Relaxed structures: Ag3Au3Sn2

In Ag3Au3Sn2, one Sn atom in 6 (site 2 of 2) was replaced by In, Sb or Bi. All runs used one cell of 24 atoms, in which the atoms and the lattice relaxed.

In substituting for Sn (site 2 of 2) in Ag3Au3Sn2 (P-6m2), 1 in 6, relaxed in r2SCAN (VASP):
{"group": "R32", "cell": {"a": 10.534, "c": 14.184}, "sites": [["Ag", "9e", 0, 0.1704, 0.5], ["Ag", "18f", 0.0011, 0.1677, 0.8332], ["Au", "9d", 0, 0.4927, 0], ["Au", "18f", 0.004, 0.4986, 0.6663], ["In", "3a", 0, 0, 0], ["Sn", "6c", 0, 0, 0.3337], ["Sn", "9e", 0, 0.6679, 0.5]]}

In substituting for Sn (site 2 of 2) in Ag3Au3Sn2 (P-6m2), 1 in 6, relaxed in PBEsol (VASP):
{"group": "R32", "cell": {"a": 10.337, "c": 14.208}, "sites": [["Ag", "9e", 0, 0.1698, 0.5], ["Ag", "18f", 0.0007, 0.1679, 0.8336], ["Au", "9d", 0, 0.4931, 0], ["Au", "18f", 0.0029, 0.4988, 0.6661], ["In", "3a", 0, 0, 0], ["Sn", "6c", 0, 0, 0.3336], ["Sn", "9e", 0, 0.6677, 0.5]]}

Sb substituting for Sn (site 2 of 2) in Ag3Au3Sn2 (P-6m2), 1 in 6, relaxed in r2SCAN (VASP):
{"group": "R32", "cell": {"a": 10.545, "c": 14.276}, "sites": [["Ag", "9e", 0, 0.1672, 0.5], ["Ag", "18f", 0.0005, 0.1716, 0.167], ["Au", "9d", 0, 0.4972, 0], ["Au", "18f", 0.0033, 0.4961, 0.3326], ["Sb", "3a", 0, 0, 0], ["Sn", "6c", 0, 0, 0.333], ["Sn", "9e", 0, 0.6659, 0.5]]}

Sb substituting for Sn (site 2 of 2) in Ag3Au3Sn2 (P-6m2), 1 in 6, relaxed in PBEsol (VASP):
{"group": "R32", "cell": {"a": 10.378, "c": 14.223}, "sites": [["Ag", "9e", 0, 0.1678, 0.5], ["Ag", "18f", 0.0006, 0.1709, 0.1673], ["Au", "9d", 0, 0.4976, 0], ["Au", "18f", 0.0023, 0.496, 0.3328], ["Sb", "3a", 0, 0, 0], ["Sn", "6c", 0, 0, 0.3333], ["Sn", "9e", 0, 0.6658, 0.5]]}

Bi substituting for Sn (site 2 of 2) in Ag3Au3Sn2 (P-6m2), 1 in 6, relaxed in r2SCAN (VASP):
{"group": "R32", "cell": {"a": 10.597, "c": 14.297}, "sites": [["Ag", "9e", 0, 0.1639, 0.5], ["Ag", "18f", 0.0042, 0.1777, 0.1681], ["Au", "9d", 0, 0.5048, 0], ["Au", "18f", 0.0077, 0.4939, 0.3321], ["Bi", "3a", 0, 0, 0], ["Sn", "6c", 0, 0, 0.3314], ["Sn", "9e", 0, 0.6619, 0.5]]}

Bi substituting for Sn (site 2 of 2) in Ag3Au3Sn2 (P-6m2), 1 in 6, relaxed in PBEsol (VASP):
{"group": "R32", "cell": {"a": 10.425, "c": 14.243}, "sites": [["Ag", "9e", 0, 0.165, 0.5], ["Ag", "18f", 0.0034, 0.1759, 0.1684], ["Au", "9d", 0, 0.5034, 0], ["Au", "18f", 0.0066, 0.4945, 0.3321], ["Bi", "3a", 0, 0, 0], ["Sn", "6c", 0, 0, 0.332], ["Sn", "9e", 0, 0.6626, 0.5]]}
